Ta4WMn5 (P4/mmm)

The starting structure is a calculated one from the Alexandria database (agm006120532).

How was it computed?
r2SCAN: meta-GGA DFT (our DFT code), gave the structure
HSE06: hybrid DFT (our DFT code), at the r2SCAN geometry
PBEsol: plane-wave DFT (our DFT code), relaxed for itself

Computing times, on virtual CPUs of a shared AMD EPYC server
Method | k-points | One run
r2SCAN (our DFT code) | 11×11×2 | 57 s on 1 CPU
r2SCAN (GPAW) | 11×11×2 | not given
PBEsol (our DFT code) | 11×11×2 | 39 s on 1 CPU
r2SCAN (our DFT code, second run) | 11×11×2 | 43 s on 2 CPUs
HSE06 (our DFT code) | 10×10×2 | 92 s on 6 CPUs
HSE12 (our DFT code) | 10×10×2 | 48 s on 6 CPUs
One run is the wall time to compute the 10-atom cell from scratch, at fixed geometry with those k-points, plus any analysis of its bands, orbitals and charges, which differs between methods.

The properties listed below are for a state with no moment on Mn. The formation energy's elemental references include antiferromagnetic fcc Mn. HSE06 tends to make a metal's bands too wide and its moments too large, so a GGA is often nearer to measurement. The density of states is a broadened average over interpolated bands, and can be 20% or more from the value at the Fermi level itself.

Where are the atoms?
The crystal is tetragonal (P4/mmm). Its primitive cell in POSCAR format:
Ta4WMn5
1.0
3.0311 0 0
0 3.0311 0
0 0 15.1652
Mn Ta W
5 4 1
Direct
0.5 0.5 0.5
0.5 0.5 0.0962
0.5 0.5 0.9038
0.5 0.5 0.2978
0.5 0.5 0.7022
0 0 0.1992
0 0 0.8008
0 0 0.3997
0 0 0.6003
0 0 0

What does the calculation predict?
Formation energy (eV/atom): r2SCAN gives −0.059, PBEsol gives −0.206
Volume per atom (Å³): r2SCAN gives 13.93, PBEsol gives 13.68
Bulk modulus (GPa): PBEsol gives 269
Density of states at E_F (states/eV per atom): r2SCAN gives 0.33, HSE06 gives 0.23, PBEsol gives 0.45
Shear modulus (GPa): PBEsol gives 115
Debye temperature from elasticity (K): PBEsol gives 394

It has no band gap in r2SCAN, and the states at the Fermi level are mainly Mn d and Ta d. It has none in HSE06 or HSE12 either.

What is known of its stability?
At 0 K, PBEsol finds no imaginary vibration at the zone centre.